Relaxed structures: KHgC3N3S3

In KHgC3N3S3, one C atom in 12 (site 3 of 3) was replaced by B, Si or Ge. All runs used one cell of 44 atoms, in which the atoms and the lattice relaxed.

KHgC3N3S3 (P21/m), relaxed in r2SCAN+rVV10:
{"group": "P2_1/m", "cell": {"a": 10.829, "b": 3.979, "c": 11.251, "beta": 115.76}, "sites": [["C", "2e", 0.0257, 0.25, 0.7832], ["C", "2e", 0.3022, 0.25, 0.4046], ["C", "2e", 0.4695, 0.75, 0.8591], ["Hg", "2e", 0.2204, 0.25, 0.642], ["K", "2e", 0.2137, 0.75, 0.0955], ["N", "2e", 0.0559, 0.25, 0.8962], ["N", "2e", 0.2388, 0.25, 0.2901], ["N", "2e", 0.4156, 0.25, 0.122], ["S", "2e", 0.0173, 0.75, 0.3773], ["S", "2e", 0.3069, 0.75, 0.8324], ["S", "2e", 0.3996, 0.25, 0.566]]}

KHgC3N3S3 (P21/m), relaxed in HSE06:
{"group": "P2_1/m", "cell": {"a": 11.601, "b": 4.146, "c": 11.621, "beta": 116.01}, "sites": [["C", "2e", 0.0603, 0.25, 0.7965], ["C", "2e", 0.2808, 0.25, 0.4023], ["C", "2e", 0.4977, 0.25, 0.1515], ["Hg", "2e", 0.2506, 0.25, 0.6641], ["K", "2e", 0.1993, 0.75, 0.1092], ["N", "2e", 0.0763, 0.25, 0.9025], ["N", "2e", 0.2125, 0.25, 0.2935], ["N", "2e", 0.3937, 0.25, 0.1417], ["S", "2e", 0.0301, 0.25, 0.643], ["S", "2e", 0.3547, 0.75, 0.8376], ["S", "2e", 0.3884, 0.25, 0.5547]]}

B substituting for C (site 3 of 3) in KHgC3N3S3 (P21/m), 1 in 12, spin-polarized, relaxed in r2SCAN:
44
Lattice="0 -8.081 0 11.0822 0 -0.1032 -4.8968 4.0405 10.3942" pbc="T T T"
N 10.013 -5.051 0.891
K 1.847 -5.051 0.971
K 1.843 -1.01 0.999
N 9.882 -1.01 1.007
N 3.924 -7.078 1.284
N 3.924 -3.023 1.284
C 5.078 -7.07 1.46
C 5.078 -3.031 1.46
S 6.715 -7.059 1.698
S 6.715 -3.043 1.698
C 9.629 -1.01 2.147
B 9.706 -5.051 2.165
N 1.141 -3.016 2.995
N 1.141 0.996 2.995
Hg 6.829 -5.051 3.626
Hg 6.814 -1.01 3.595
S -1.78 -5.051 3.932
S -1.787 -1.01 3.873
C 1.289 -3.022 4.153
C 1.289 1.002 4.153
S 4.559 -5.051 4.518
S 4.549 -1.01 4.498
S 1.608 -3.031 5.779
S 1.608 1.011 5.779
C 4.879 -5.051 6.145
C 4.881 -1.01 6.121
S 7.947 -3.016 6.436
S 7.947 0.995 6.436
Hg -0.658 -3.036 6.688
Hg -0.658 1.015 6.688
N 5.029 -5.051 7.302
N 5.043 -1.01 7.277
C -3.455 -3.045 8.165
C -3.455 1.024 8.165
S -0.54 -1.01 8.601
S -0.525 3.03 8.602
C 1.1 -1.01 8.816
C 1.114 3.03 8.835
N 2.256 -1.01 8.971
N 2.267 3.03 9.014
N -3.697 -3.067 9.306
K 4.345 -3.003 9.286
N -3.697 1.047 9.306
K 4.345 0.983 9.286

B substituting for C (site 3 of 3) in KHgC3N3S3 (P21/m), 1 in 12, spin-polarized, relaxed in PBEsol:
44
Lattice="0 -7.983 0 11.0377 0 -0.0473 -4.8247 3.9915 10.3934" pbc="T T T"
N 9.93 -4.989 0.949
K 1.757 -4.989 0.965
K 1.815 -0.998 0.98
N 9.844 -0.998 1.085
N 3.889 -6.975 1.269
N 3.889 -3.003 1.269
C 5.041 -6.97 1.497
C 5.041 -3.009 1.497
S 6.675 -6.958 1.784
S 6.675 -3.02 1.784
B 9.636 -4.989 2.219
C 9.577 -0.998 2.23
N 1.147 -2.966 2.968
N 1.147 0.971 2.968
Hg 6.754 -0.998 3.599
Hg 6.807 -4.989 3.705
S 9.222 -0.998 3.851
S -1.79 -4.989 3.956
C 1.303 -2.979 4.133
C 1.303 0.983 4.133
S 4.559 -4.989 4.611
S 4.532 -0.998 4.582
S 1.651 -2.997 5.754
S 1.651 1.002 5.754
C 4.899 -4.989 6.236
C 4.913 -0.998 6.196
S 7.991 -2.972 6.46
S 7.991 0.976 6.46
Hg -0.586 -3.004 6.694
Hg -0.586 1.009 6.694
N 5.053 -4.989 7.4
N 5.097 -0.998 7.356
C -3.367 -3.01 8.136
C -3.367 1.014 8.136
S -0.477 -0.998 8.559
S -0.463 2.994 8.571
C 1.16 -0.998 8.816
C 1.169 2.994 8.862
N 2.318 -0.998 9.014
N 2.32 2.994 9.097
N -3.61 -3.037 9.285
N -3.61 1.042 9.285
K 4.411 -2.952 9.384
K 4.411 0.956 9.384

B substituting for C (site 3 of 3) in KHgC3N3S3 (P21/m), 1 in 12, spin-polarized, relaxed in r2SCAN+rVV10:
44
Lattice="0 -7.9047 0 10.8506 0 -0.1086 -4.8009 3.9523 10.2476" pbc="T T T"
K 1.869 -4.94 0.929
N 9.847 -4.94 0.875
K 1.859 -0.988 0.962
N 9.742 -0.988 0.988
N 3.938 -6.925 1.192
N 3.938 -2.956 1.192
C 5.09 -6.916 1.382
C 5.09 -2.965 1.382
S 6.721 -6.902 1.653
S 6.721 -2.979 1.653
C 9.525 -0.988 2.136
B 9.592 -4.94 2.16
N 1.208 -2.958 2.958
N 1.208 0.982 2.958
Hg 6.736 -4.94 3.612
Hg 6.724 -0.988 3.569
S -1.638 -4.94 3.94
S -1.638 -0.988 3.871
C 1.332 -2.959 4.119
C 1.332 0.983 4.119
S 4.428 -4.94 4.39
S 4.421 -0.988 4.368
S 1.601 -2.962 5.753
S 1.601 0.986 5.753
C 4.698 -4.94 6.025
C 4.702 -0.988 6
S 7.662 -2.945 6.286
S 7.662 0.969 6.286
Hg -0.703 -2.971 6.555
Hg -0.703 0.995 6.555
N 4.826 -4.94 7.185
N 4.839 -0.988 7.16
C -3.484 -2.977 8.024
C -3.484 1.001 8.024
S -0.678 -0.988 8.49
S -0.663 2.964 8.493
C 0.956 -0.988 8.74
C 0.97 2.964 8.757
N 2.11 -0.988 8.913
N 2.121 2.964 8.952
N -3.689 -3.003 9.172
K 4.196 -2.94 9.177
N -3.689 1.026 9.172
K 4.196 0.964 9.177

B substituting for C (site 3 of 3) in KHgC3N3S3 (P21/m), 1 in 12, spin-polarized, relaxed in HSE06:
44
Lattice="0 -8.235 0 11.6689 0 -0.027 -5.0832 4.1175 10.5355" pbc="T T T"
N 10.428 -5.147 0.921
N 10.249 -1.029 1.012
K 1.712 -5.147 1.154
K 1.73 -1.029 1.171
N 3.832 -7.211 1.498
N 3.832 -3.083 1.498
C 4.989 -7.205 1.582
C 4.989 -3.089 1.582
S 6.648 -7.198 1.666
S 6.648 -3.096 1.666
B 9.969 -5.147 2.149
C 9.884 -1.029 2.115
N 0.952 -3.063 3.129
N 0.952 1.004 3.129
Hg 6.982 -5.147 3.467
Hg 6.988 -1.029 3.483
S 9.439 -1.029 3.716
S 9.436 -5.147 3.771
C 1.21 -3.076 4.26
C 1.21 1.017 4.26
S 4.847 -1.029 4.647
S 4.855 -5.147 4.674
S 1.71 -3.093 5.844
S 1.71 1.035 5.844
C 5.352 -1.029 6.229
C 5.364 -5.147 6.255
S -2.873 -3.083 6.814
S -2.873 1.024 6.814
Hg -0.424 -3.091 7.031
Hg -0.424 1.033 7.031
N 5.626 -5.147 7.385
N 5.618 -1.029 7.358
C -3.312 -3.104 8.416
C -3.312 1.045 8.416
S -0.071 -1.029 8.845
S -0.058 3.088 8.849
C 1.589 -1.029 8.911
C 1.602 3.088 8.928
N 2.747 -1.029 8.98
N 2.759 3.088 9.012
K 4.86 -3.06 9.318
K 4.86 1.001 9.318
N -3.673 -3.12 9.52
N -3.673 1.062 9.52

Ge substituting for C (site 3 of 3) in KHgC3N3S3 (P21/m), 1 in 12, relaxed in r2SCAN:
44
Lattice="-0.0853 -8.1062 0.1345 11.3206 0.122 -0.4426 -5.2702 3.8252 10.4446" pbc="T T T"
N 10.314 -5.091 0.366
N 10.039 -0.897 0.749
K 1.824 -5.018 0.889
K 1.713 -1.07 1.063
N 3.796 -3 1.285
C 4.96 -2.943 1.352
S 6.609 -2.879 1.443
C 4.77 -7.03 1.535
S 6.417 -6.895 1.489
N 3.607 -7.141 1.571
C 9.691 -0.964 1.863
Ge -1.18 -5.454 2.439
N 0.967 -2.996 3.072
N 0.457 -6.455 3.347
Hg 6.811 -0.757 3.283
Hg 6.786 -4.813 3.434
S 9.273 -1.041 3.465
C 1.083 -3.194 4.218
S 4.608 -0.499 4.317
C 0.824 1.18 4.254
S -2.174 -5.266 4.35
S 4.533 -4.549 4.358
S 1.285 0.501 5.659
S 1.356 -3.516 5.82
C 4.803 -5.052 5.918
C 4.932 -0.993 5.866
Hg -0.928 -3.391 6.67
S -3.344 -2.964 6.725
S -3.364 1.003 6.672
Hg -0.904 0.715 6.928
N 4.997 2.726 6.898
N 5.08 -1.313 6.978
C -3.646 -3.271 8.325
C -3.744 0.878 8.276
N 2.241 -1.168 8.638
S -0.54 2.844 8.604
S -0.577 -1.254 8.686
C 1.076 -1.2 8.67
C 1.115 2.877 8.664
N 2.28 2.911 8.726
K 4.312 -3.213 9.001
K 4.312 0.771 9.051
N -3.896 -3.486 9.445
N -4.026 0.82 9.407
